Crystal record: FeGa2O4 (Imma)

The starting structure is Materials Project mp-690544.

VASP relaxed the atoms and the lattice in PBE+U, with PBE PAW potentials (O, Fe_pv, Ga_d), a 520 eV cutoff, Gaussian smearing of 0.05 eV, U = 5.3 eV on Fe d and 5×5×5 k-points along the computed cell's own vectors. r2SCAN was run once at that geometry, with no U, from the same starting spins. The spins are collinear and spin–orbit coupling is left out, so no moment has an orbital part. An atom's moment is the part within a sphere round it, so the atoms' moments needn't add up to the cell's. In a test, such moments on V to Ni lay typically 0.2 to 0.4 μB from measured ordered moments. In a test, a search of spin orders like the one below ended with antiparallel spins for three in four known antiferromagnets, and with parallel ones for seven in eight ferromagnets.

Computing times, on virtual CPUs of a shared Intel Xeon server
Method | k-points | Work | Runs | Total CPU time
PBE+U (VASP) | 5×5×5 | 1 cell of 14 atoms, relaxed | 7 | 5.5 h
r2SCAN (VASP) | 5×5×5 | 1 cell of 14 atoms, fixed geometry | 1 | 34 min
A total includes any relaxation, mostly from another method's geometry, and further runs for band edges, spin states, other properties or references, whose cells and meshes can differ.

The PBE+U formation energy is against the pure elements, each relaxed by the same method but with no U on Fe. It includes the fitted corrections of Wang et al. (2021) that the Materials Project uses: −0.687 eV for each O and −2.256 eV for each Fe. In a test on known compounds, such values lay typically 0.05 eV per atom from measured enthalpies, and over 0.18 in one case of ten. It doesn't show whether the crystal is stable against other compounds.

The crystal is orthorhombic (Imma). Its 14-atom cell in fractional coordinates:
a, b, c = 6.002, 6.002, 6.002 Å; α, β, γ = 121.36°, 119.16°, 89.56°
O 0.2473 0.7332 0.9859
O 0.2473 0.2614 0.5141
O 0.7527 0.7386 0.4859
O 0.7527 0.2668 0.0141
O 0.7326 0.7348 0.9979
O 0.2369 0.7348 0.5021
O 0.7631 0.2652 0.4979
O 0.2674 0.2652 0.0021
Fe 0.5 0 0
Fe 0.5 0.5 0.5
Ga 0.8862 0.1362 0.75
Ga 0.1138 0.8638 0.25
Ga 0.5 0.5 0
Ga 0 0.5 0.5

Spin moments in μB, in the same order of atoms:
PBE+U: 0.02 −0.02 −0.02 0.02 0.00 0.00 0.00 0.00 3.72 −3.72 0.00 0.00 0.00 0.00
r2SCAN: 0.04 −0.04 −0.04 0.04 0.00 0.00 0.00 0.00 3.63 −3.63 0.00 0.00 0.00 0.00

Property | Method and value
Net spin moment of the 14-atom cell | PBE+U gives 0.00 μB, r2SCAN gives 0.00 μB
Formation energy | PBE+U gives −2.053 eV/atom
Volume | PBE+U gives 10.87 Å³ per atom

In PBE+U the state given has antiparallel spins that cancel, and a gap at the computed k-points. Its spins started with sizes of 5 μB on Fe. The crystal was first relaxed from a start with parallel spins, and two other patterns of signs were then tried at that geometry. The lower lay 14 meV per atom of Fe below the first state, so it was relaxed in its turn and is the one given. The first had parallel spins, with a net moment of 8.00 μB for this cell. An order that wasn't tried may lie lower. The relaxation kept the symmetry of the atoms and their starting spins. Any distortions of under 0.02 Å were then averaged out.